Tetragonal CoNiSi2Ge2 from first principles

This crystal was derived from CoNiSi4 (P4/mmm; itself made from CoSi2 by substitution) by making a 2 + 2 superlattice of Si and Ge (001) planes.

VASP relaxed the cell in PBE, with PBE PAW potentials (Si, Co, Ni, Ge_d), a 500 eV cutoff, Gaussian smearing of 0.1 eV. That geometry also served for r2SCAN (VASP). A copy was also relaxed with the machine-learned potential PET-OMat-S.

Computing times, on virtual CPUs of a shared server
Method | k-points | One run
PBE (VASP) | 9×9×3 | 2.9 min on 2 CPUs
r2SCAN (VASP) | 9×9×3 | 9.5 min on 2 CPUs
PET-OMat-S | n/a | under 1 s on 1 CPU
One run is the wall time to compute the 12-atom cell from scratch, at fixed geometry with those k-points, plus any analysis of its bands, orbitals and charges, which differs between methods.

The density of states is a broadened average over interpolated bands, and can be 20% or more from the value at the Fermi level itself. The properties listed below are for a state with no moment on Co or Ni.

Property | PBE | PET-OMat-S | r2SCAN
Formation energy (eV/atom) | −0.286 | −0.286 | n/a
Volume per atom (Å³) | 14.22 | 14.13 | n/a
Bulk modulus (GPa) | n/a | 131 | n/a
Density of states within 0.4 eV of E_F (states/eV per atom) | 0.31 | n/a | 0.26

It has no band gap in PBE.

At 0 K, PET-OMat-S finds no imaginary vibration in a supercell of 48 atoms.

The crystal is tetragonal (P4/mmm). Its primitive cell in extended XYZ format, in Å:
12
Lattice="3.9141 0 0 0 3.9141 0 0 0 11.1367" pbc="T T T"
Ge 1.957 0 4.117
Ge 1.957 0 7.02
Ge 0 1.957 7.02
Ge 0 1.957 4.117
Si 1.957 0 9.845
Si 1.957 0 1.292
Si 0 1.957 1.292
Si 0 1.957 9.845
Co 0 0 0
Co 0 0 5.568
Ni 1.957 1.957 2.588
Ni 1.957 1.957 8.549